Computed properties of Pd5CuAg4 (P4/mmm)

Pd5CuAg4 was derived from Pd5CuIn4 (P4/mmm) by replacing In by Ag.

Structure relaxed by r2SCAN in the program VASP. Also run on that structure: SG4 (VASP). Relaxed separately: PBEsol (Quantum ESPRESSO) and the machine-learned potential PET-OMat-S.

Computing times, on virtual CPUs of a shared AMD EPYC server
Method | k-points | One run
r2SCAN (VASP) | 10×10×2 | not given
r2SCAN (GPAW) | 10×10×2 | 5.7 min on 8 CPUs
PBEsol (Quantum ESPRESSO) | 10×10×2 | not given
SG4 (VASP) | 10×10×2 | not given
PET-OMat-S | n/a | under 1 s on 1 CPU
One run is the wall time to compute the 10-atom cell from scratch, at fixed geometry with those k-points, plus any analysis of its bands, orbitals and charges, which differs between methods.

The cell's proportions changed by 40% as it relaxed. SG4 is a GGA for solids, built on the semiclassical atom's expansion to fourth order. The density of states is a broadened average over interpolated bands, and can be 20% or more from the value at the Fermi level itself.

Method | Formation energy (eV/atom) | Volume per atom (Å³) | Bulk modulus (GPa) | Density of states at E_F (states/eV per atom)
r2SCAN | −0.068 | 15.51 | n/a | 0.45
PBEsol | −0.046 | 15.01 | n/a | 0.53
PET-OMat-S | −0.064 | 15.91 | 126 | n/a
SG4 | n/a | n/a | n/a | 0.55

It has no band gap in r2SCAN, and the states at the Fermi level are mainly Pd d.

At 0 K, PET-OMat-S finds no imaginary vibration in a supercell of 40 atoms.

{"space_group": "P4/mmm (No. 123)", "abc_angstrom": [2.82, 2.82, 19.506], "angles": [90, 90, 90], "sites": [["Cu", "1d", 0.5, 0.5, 0.5], ["Pd", "1a", 0, 0, 0], ["Pd", "2g", 0, 0, 0.2071], ["Pd", "2g", 0, 0, 0.4146], ["Ag", "2h", 0.5, 0.5, 0.1035], ["Ag", "2h", 0.5, 0.5, 0.3105]]}